Relaxed structures: In2TeSe

The amount of P in a sheet of In2TeSe was varied, by putting it in place of one Te atom in cells of 36 and 16 atoms. In each cell the atoms and the in-plane lattice relaxed.

P substituting for Te in a sheet of In2TeSe, 11.1% P, spin-polarized, relaxed in PBE (GPAW):
36
Lattice="12.6525 0 0 -6.3263 10.9574 0 0 0 18.4692" pbc="T T F"
Se 0 2.435 6.535
Se 4.226 2.432 6.512
Se 8.426 2.432 6.512
Se -2.11 6.097 6.512
Se 2.11 6.097 6.512
Se 6.326 6.087 6.499
Se -4.21 9.734 6.512
Se 0 9.74 6.493
Se 4.21 9.734 6.512
In 2.122 3.66 7.708
In 6.326 3.66 7.713
In 10.53 3.66 7.708
In 0 7.315 7.709
In 4.224 7.301 7.713
In 8.428 7.301 7.713
In 6.326 10.942 7.708
In -2.1 10.952 7.709
In 2.1 10.952 7.709
In 6.326 3.66 10.525
In 0 7.311 10.523
In 4.224 7.301 10.525
In 8.428 7.301 10.525
In -2.103 10.954 10.523
In 2.103 10.954 10.523
In 0 0.093 10.552
In -2.029 3.606 10.552
In 2.029 3.606 10.552
P 0 2.435 11.492
Te 4.203 2.437 11.965
Te 8.45 2.437 11.965
Te -2.103 6.073 11.965
Te 2.103 6.073 11.965
Te 6.326 6.087 11.996
Te 0 9.74 11.992
Te -4.227 9.752 11.965
Te 4.227 9.752 11.965

P substituting for Te in a sheet of In2TeSe, 25% P, spin-polarized, relaxed in PBE (GPAW):
16
Lattice="8.4218 0 0 -4.2109 7.2935 0 0 0 18.4692" pbc="T T F"
Se 0 2.431 6.539
Se 4.211 2.428 6.52
Se -2.103 6.08 6.52
Se 2.103 6.08 6.52
In 4.211 0 7.726
In 2.112 3.65 7.73
In 6.31 3.65 7.73
In 4.211 7.286 7.73
In 4.211 0 10.537
In 0 0.085 10.571
In -2.032 3.604 10.571
In 2.032 3.604 10.571
P 0 2.431 11.512
Te 4.211 2.437 11.972
Te -2.11 6.075 11.972
Te 2.11 6.075 11.972
